Relaxed structures: ScCo2NiC

One point defect at a time was put into ScCo2NiC: Ni vacancy; C-on-Ni antisite; Co-on-Ni antisite. The perfect cell has 30 atoms. Its lattice was held, and the atoms relaxed.

ScCo2NiC (P4/mmm), relaxed in r2SCAN:
{"group": "P4/mmm", "cell": {"a": 3.76, "c": 3.881}, "sites": [["C", "1d", 0.5, 0.5, 0.5], ["Co", "2e", 0, 0.5, 0.5], ["Ni", "1c", 0.5, 0.5, 0], ["Sc", "1a", 0, 0, 0]]}

ScCo2NiC (P4/mmm), relaxed in r2SCAN+rVV10:
{"group": "P4/mmm", "cell": {"a": 3.752, "c": 3.868}, "sites": [["C", "1d", 0.5, 0.5, 0.5], ["Co", "2e", 0, 0.5, 0.5], ["Ni", "1c", 0.5, 0.5, 0], ["Sc", "1a", 0, 0, 0]]}

A neutral Ni vacancy in ScCo2NiC (P4/mmm), 30-atom cell, relaxed in r2SCAN:
{"group": "C2/m", "cell": {"a": 10.807, "b": 7.52, "c": 8.625, "beta": 110.06}, "sites": [["C", "4i", 0.0634, 0.5, 0.8821], ["C", "4i", 0.0884, 0, 0.8368], ["C", "4i", 0.2448, 0.5, 0.5017], ["Co", "4f", 0.25, 0.25, 0.5], ["Co", "4i", 0.0708, 0.5, 0.3415], ["Co", "4i", 0.0808, 0, 0.33], ["Co", "4i", 0.2454, 0, 0.0165], ["Co", "8j", 0.0953, 0.2544, 0.8237], ["Ni", "2a", 0, 0, 0], ["Ni", "4i", 0.1716, 0, 0.6655], ["Ni", "4i", 0.1758, 0.5, 0.6745], ["Sc", "4h", 0, 0.2486, 0.5], ["Sc", "8j", 0.142, 0.2825, 0.146]]}

A neutral Ni vacancy in ScCo2NiC (P4/mmm), 30-atom cell, relaxed in PBEsol:
{"group": "C2/m", "cell": {"a": 10.747, "b": 7.503, "c": 8.56, "beta": 109.72}, "sites": [["C", "4i", 0.0626, 0.5, 0.8826], ["C", "4i", 0.0883, 0, 0.8366], ["C", "4i", 0.2447, 0.5, 0.5015], ["Co", "4f", 0.25, 0.25, 0.5], ["Co", "4i", 0.0708, 0.5, 0.3417], ["Co", "4i", 0.0816, 0, 0.3298], ["Co", "4i", 0.2457, 0, 0.0164], ["Co", "8j", 0.0954, 0.2544, 0.824], ["Ni", "2a", 0, 0, 0], ["Ni", "4i", 0.1717, 0, 0.666], ["Ni", "4i", 0.1751, 0.5, 0.6746], ["Sc", "4h", 0, 0.2479, 0.5], ["Sc", "8j", 0.1416, 0.2828, 0.1458]]}

A neutral Ni vacancy in ScCo2NiC (P4/mmm), 30-atom cell, relaxed in r2SCAN+rVV10:
{"group": "C2/m", "cell": {"a": 10.778, "b": 7.504, "c": 8.598, "beta": 110.0}, "sites": [["C", "4i", 0.0628, 0.5, 0.8833], ["C", "4i", 0.0884, 0, 0.8368], ["C", "4i", 0.2446, 0.5, 0.5015], ["Co", "4f", 0.25, 0.25, 0.5], ["Co", "4i", 0.0706, 0.5, 0.3414], ["Co", "4i", 0.0811, 0, 0.3299], ["Co", "4i", 0.2456, 0, 0.0166], ["Co", "8j", 0.0954, 0.2545, 0.8238], ["Ni", "2a", 0, 0, 0], ["Ni", "4i", 0.1715, 0, 0.6655], ["Ni", "4i", 0.1758, 0.5, 0.6748], ["Sc", "4h", 0, 0.2484, 0.5], ["Sc", "8j", 0.1421, 0.2823, 0.1462]]}

A neutral C-on-Ni antisite in ScCo2NiC (P4/mmm), 30-atom cell, relaxed in r2SCAN:
{"group": "C2/m", "cell": {"a": 10.807, "b": 7.52, "c": 8.625, "beta": 110.06}, "sites": [["C", "2b", 0, 0.5, 0], ["C", "4i", 0.0608, 0.5, 0.8854], ["C", "4i", 0.089, 0, 0.837], ["C", "4i", 0.2444, 0.5, 0.4976], ["Co", "4f", 0.25, 0.25, 0.5], ["Co", "4i", 0.0692, 0.5, 0.3467], ["Co", "4i", 0.0816, 0, 0.3302], ["Co", "4i", 0.2431, 0, 0.0196], ["Co", "8j", 0.0974, 0.2517, 0.8207], ["Ni", "2a", 0, 0, 0], ["Ni", "4i", 0.1701, 0, 0.664], ["Ni", "4i", 0.1767, 0.5, 0.671], ["Sc", "4h", 0, 0.2478, 0.5], ["Sc", "8j", 0.1506, 0.2691, 0.1565]]}

A neutral C-on-Ni antisite in ScCo2NiC (P4/mmm), 30-atom cell, relaxed in PBEsol:
{"group": "C2/m", "cell": {"a": 10.747, "b": 7.503, "c": 8.56, "beta": 109.72}, "sites": [["C", "2b", 0, 0.5, 0], ["C", "4i", 0.0611, 0.5, 0.8832], ["C", "4i", 0.0888, 0, 0.8367], ["C", "4i", 0.2445, 0.5, 0.4986], ["Co", "4f", 0.25, 0.25, 0.5], ["Co", "4i", 0.0693, 0.5, 0.3476], ["Co", "4i", 0.0822, 0, 0.3298], ["Co", "4i", 0.243, 0, 0.0196], ["Co", "8j", 0.0977, 0.2517, 0.8208], ["Ni", "2a", 0, 0, 0], ["Ni", "4i", 0.1701, 0, 0.664], ["Ni", "4i", 0.1757, 0.5, 0.6719], ["Sc", "4h", 0, 0.2469, 0.5], ["Sc", "8j", 0.1497, 0.2702, 0.1559]]}

A neutral C-on-Ni antisite in ScCo2NiC (P4/mmm), 30-atom cell, relaxed in r2SCAN+rVV10:
{"group": "C2/m", "cell": {"a": 10.778, "b": 7.504, "c": 8.598, "beta": 110.0}, "sites": [["C", "2b", 0, 0.5, 0], ["C", "4i", 0.061, 0.5, 0.885], ["C", "4i", 0.0889, 0, 0.837], ["C", "4i", 0.2442, 0.5, 0.4977], ["Co", "4f", 0.25, 0.25, 0.5], ["Co", "4i", 0.069, 0.5, 0.347], ["Co", "4i", 0.0817, 0, 0.3301], ["Co", "4i", 0.243, 0, 0.0196], ["Co", "8j", 0.0975, 0.2518, 0.8207], ["Ni", "2a", 0, 0, 0], ["Ni", "4i", 0.1702, 0, 0.664], ["Ni", "4i", 0.1765, 0.5, 0.6714], ["Sc", "4h", 0, 0.2474, 0.5], ["Sc", "8j", 0.1504, 0.2692, 0.1565]]}

A neutral Co-on-Ni antisite in ScCo2NiC (P4/mmm), 30-atom cell, relaxed in r2SCAN:
{"group": "C2/m", "cell": {"a": 10.807, "b": 7.52, "c": 8.625, "beta": 110.06}, "sites": [["C", "4i", 0.0831, 0.5, 0.8333], ["C", "4i", 0.0834, 0, 0.833], ["C", "4i", 0.2499, 0, 0.4998], ["Co", "2b", 0, 0.5, 0], ["Co", "4f", 0.25, 0.25, 0.5], ["Co", "4i", 0.0842, 0, 0.3318], ["Co", "4i", 0.0843, 0.5, 0.332], ["Co", "4i", 0.2499, 0, 0.0005], ["Co", "8j", 0.0818, 0.25, 0.8343], ["Ni", "2a", 0, 0, 0], ["Ni", "4i", 0.1655, 0, 0.6658], ["Ni", "4i", 0.1659, 0.5, 0.6661], ["Sc", "4h", 0, 0.2502, 0.5], ["Sc", "8j", 0.1665, 0.2519, 0.1655]]}

A neutral Co-on-Ni antisite in ScCo2NiC (P4/mmm), 30-atom cell, relaxed in PBEsol:
{"group": "C2/m", "cell": {"a": 10.747, "b": 7.503, "c": 8.56, "beta": 109.72}, "sites": [["C", "4i", 0.0831, 0.5, 0.8334], ["C", "4i", 0.0834, 0, 0.833], ["C", "4i", 0.25, 0.5, 0.5003], ["Co", "2b", 0, 0.5, 0], ["Co", "4f", 0.25, 0.25, 0.5], ["Co", "4i", 0.084, 0, 0.3321], ["Co", "4i", 0.0843, 0.5, 0.3319], ["Co", "4i", 0.25, 0.5, 0.9999], ["Co", "8j", 0.0819, 0.25, 0.8343], ["Ni", "2a", 0, 0, 0], ["Ni", "4i", 0.1657, 0, 0.6658], ["Ni", "4i", 0.1662, 0.5, 0.6665], ["Sc", "4h", 0, 0.2504, 0.5], ["Sc", "8j", 0.1665, 0.2519, 0.1654]]}

A neutral Co-on-Ni antisite in ScCo2NiC (P4/mmm), 30-atom cell, relaxed in r2SCAN+rVV10:
{"group": "C2/m", "cell": {"a": 10.778, "b": 7.504, "c": 8.598, "beta": 110.0}, "sites": [["C", "4i", 0.0831, 0.5, 0.8333], ["C", "4i", 0.0834, 0, 0.833], ["C", "4i", 0.2499, 0, 0.4998], ["Co", "2b", 0, 0.5, 0], ["Co", "4f", 0.25, 0.25, 0.5], ["Co", "4i", 0.0842, 0, 0.3318], ["Co", "4i", 0.0843, 0.5, 0.332], ["Co", "4i", 0.2499, 0, 0.0005], ["Co", "8j", 0.0819, 0.25, 0.8343], ["Ni", "2a", 0, 0, 0], ["Ni", "4i", 0.1656, 0, 0.6658], ["Ni", "4i", 0.166, 0.5, 0.6662], ["Sc", "4h", 0, 0.2502, 0.5], ["Sc", "8j", 0.1665, 0.2519, 0.1655]]}
